Relaxed structures: Mn5Si3

A uniaxial stress strained Mn5Si3 along [11-20]. Positive strain is tensile. The atoms and the rest of the lattice relaxed, so that the only stress is the imposed one.

Mn5Si3 (P63/mcm), relaxed in PBEsol (GPAW):
{"group": "P6_3/mcm", "cell": {"a": 6.68, "c": 4.543}, "sites": [["Mn", "4d", "1/3", "2/3", 0], ["Mn", "6g", 0, 0.2359, 0.25], ["Si", "6g", 0, 0.3937, 0.75]]}

Mn5Si3 (P63/mcm), relaxed in LDA (CP2K):
{"group": "P6_3/mcm", "cell": {"a": 6.59, "c": 4.48}, "sites": [["Mn", "4d", "1/3", "2/3", 0], ["Mn", "6g", 0, 0.236, 0.25], ["Si", "6g", 0, 0.3933, 0.75]]}

Mn5Si3 (P63/mcm), -1% uniaxial strain along [11-20], relaxed in PBEsol (GPAW):
{"group": "Cmcm", "cell": {"a": 11.601, "b": 6.614, "c": 4.554}, "sites": [["Mn", "4c", 0, 0.235, 0.25], ["Mn", "8e", 0.1664, 0.5, 0], ["Mn", "8g", 0.1178, 0.1185, 0.75], ["Si", "4c", 0, 0.3949, 0.75], ["Si", "8g", 0.197, 0.1965, 0.25]]}

Mn5Si3 (P63/mcm), -1% uniaxial strain along [11-20], relaxed in LDA (CP2K):
{"group": "Cmcm", "cell": {"a": 11.443, "b": 6.524, "c": 4.492}, "sites": [["Mn", "4c", 0, 0.2352, 0.25], ["Mn", "8e", 0.1664, 0.5, 0], ["Mn", "8g", 0.1178, 0.1185, 0.75], ["Si", "4c", 0, 0.3945, 0.75], ["Si", "8g", 0.1967, 0.1963, 0.25]]}

Mn5Si3 (P63/mcm), +1% uniaxial strain along [11-20], relaxed in PBEsol (GPAW):
{"group": "Cmcm", "cell": {"a": 11.54, "b": 6.748, "c": 4.533}, "sites": [["Mn", "4c", 0, 0.2367, 0.75], ["Mn", "8e", 0.1669, 0.5, 0], ["Mn", "8g", 0.1181, 0.1174, 0.25], ["Si", "4c", 0, 0.3926, 0.25], ["Si", "8g", 0.1968, 0.1973, 0.75]]}

Mn5Si3 (P63/mcm), +1% uniaxial strain along [11-20], relaxed in LDA (CP2K):
{"group": "Cmcm", "cell": {"a": 11.387, "b": 6.656, "c": 4.469}, "sites": [["Mn", "4c", 0, 0.2366, 0.75], ["Mn", "8e", 0.1669, 0.5, 0], ["Mn", "8g", 0.1181, 0.1175, 0.25], ["Si", "4c", 0, 0.3921, 0.25], ["Si", "8g", 0.1966, 0.197, 0.75]]}

Mn5Si3 (P63/mcm), +2% uniaxial strain along [11-20], relaxed in PBEsol (GPAW):
{"group": "Cmcm", "cell": {"a": 11.511, "b": 6.814, "c": 4.522}, "sites": [["Mn", "4c", 0, 0.2373, 0.75], ["Mn", "8e", 0.1672, 0.5, 0], ["Mn", "8g", 0.1183, 0.1169, 0.25], ["Si", "4c", 0, 0.3914, 0.25], ["Si", "8g", 0.1968, 0.1977, 0.75]]}

Mn5Si3 (P63/mcm), +2% uniaxial strain along [11-20], relaxed in LDA (CP2K):
{"group": "Cmcm", "cell": {"a": 11.359, "b": 6.722, "c": 4.459}, "sites": [["Mn", "4c", 0, 0.2371, 0.75], ["Mn", "8e", 0.1671, 0.5, 0], ["Mn", "8g", 0.1182, 0.1169, 0.25], ["Si", "4c", 0, 0.3908, 0.25], ["Si", "8g", 0.1966, 0.1974, 0.75]]}

Mn5Si3 (P63/mcm), +2% uniaxial strain along [11-20], other dimensions held, relaxed in PBEsol (GPAW):
{"group": "Cmcm", "cell": {"a": 11.572, "b": 6.814, "c": 4.543}, "sites": [["Mn", "4c", 0, 0.2376, 0.75], ["Mn", "8e", 0.1671, 0.5, 0], ["Mn", "8g", 0.1184, 0.1174, 0.25], ["Si", "4c", 0, 0.3916, 0.25], ["Si", "8g", 0.1967, 0.1973, 0.75]]}

Mn5Si3 (P63/mcm), +2% uniaxial strain along [11-20], other dimensions held, relaxed in LDA (CP2K):
{"group": "Cmcm", "cell": {"a": 11.414, "b": 6.722, "c": 4.48}, "sites": [["Mn", "4c", 0, 0.2371, 0.75], ["Mn", "8e", 0.167, 0.5, 0], ["Mn", "8g", 0.1183, 0.1173, 0.25], ["Si", "4c", 0, 0.3911, 0.25], ["Si", "8g", 0.1965, 0.1971, 0.75]]}
